CoAl2CrO6 (R3)

The starting structure is that of CrAl3O6 (R3), with the Al on one of its sites replaced by Co.

Method
VASP relaxed the atoms and the lattice in PBE+U, with PBE PAW potentials (O, Al, Cr_pv, Co), a 520 eV cutoff, Gaussian smearing of 0.05 eV, U = 3.7 eV on Cr d, U = 3.32 eV on Co d and 6×6×6 k-points along the computed cell's own vectors. r2SCAN was run once at that geometry, with no U, from the same starting spins. Its potential for Cr has the 3p shell in the core. The spins are collinear and spin–orbit coupling is left out, so no moment has an orbital part. An atom's moment is the part within a sphere round it, so the atoms' moments needn't add up to the cell's. In a test, such moments on V to Ni lay typically 0.2 to 0.4 μB from measured ordered moments. In a test, a search of spin orders like the one below ended with antiparallel spins for three in four known antiferromagnets, and with parallel ones for seven in eight ferromagnets.

Computing times, on virtual CPUs of a shared Intel Xeon server
Method | k-points | Work | Runs | Total CPU time
PBE+U (VASP) | 6×6×6 | 1 cell of 10 atoms, relaxed | 27 | 17 h
r2SCAN (VASP) | 6×6×6 | 1 cell of 10 atoms, fixed geometry | 1 | 11 min
A total includes any relaxation, mostly from another method's geometry, and further runs for band edges, spin states, other properties or references, whose cells and meshes can differ.

The PBE+U formation energy is against the pure elements, each relaxed by the same method but with no U on Cr or Co. It includes the fitted corrections of Wang et al. (2021) that the Materials Project uses: −0.687 eV for each O, −1.999 eV for each Cr and −1.638 eV for each Co. In a test on known compounds, such values lay typically 0.05 eV per atom from measured enthalpies, and over 0.18 in one case of ten. It doesn't show whether the crystal is stable against other compounds.

Results
Property | Method and value
Net spin moment of the 10-atom cell | PBE+U gives 3.00 μB, r2SCAN gives 3.00 μB
Formation energy | PBE+U gives −2.609 eV/atom
Volume | PBE+U gives 9.13 Å³ per atom

In PBE+U the state given has parallel spins, and a gap at the computed k-points. Its spins started with sizes of 4 μB on Cr and 0.6 μB on Co. The crystal was first relaxed from a start with parallel spins, and two other patterns of signs were then tried at that geometry. The first state is the one given. The nearest other had antiparallel spins that cancel, and lay within 1 meV per atom of Cr of it, above or below. So small a difference leaves the true order open. The same was done from high starting moments on Co, which ended 43 meV per atom higher, with up to 3.1 μB on Co. The relaxation kept the symmetry of the atoms and their starting spins. Any distortions of under 0.02 Å were then averaged out.

Structure
The crystal is trigonal, R3 (No. 146, hexagonal axes), with a = 4.882 Å, c = 13.271 Å. These and the sites are of the conventional cell, and the computed one has 10 atoms.

Element | Site | Position | Spin moment in PBE+U (μB) | Spin moment in r2SCAN (μB)
O | 9b | 0.6564, 0.0201, 0.0832 | −0.02 | −0.02
O | 9b | 0.3085, 0.0203, 0.2474 | −0.02 | −0.01
Al | 3a | 0, 0, 0.8470 | 0.00 | 0.00
Al | 3a | 0, 0, 0.3509 | 0.00 | 0.00
Cr | 3a | 0, 0, 0.6469 | 2.93 | 2.87
Co | 3a | 0, 0, 0.1526 | 0.10 | 0.12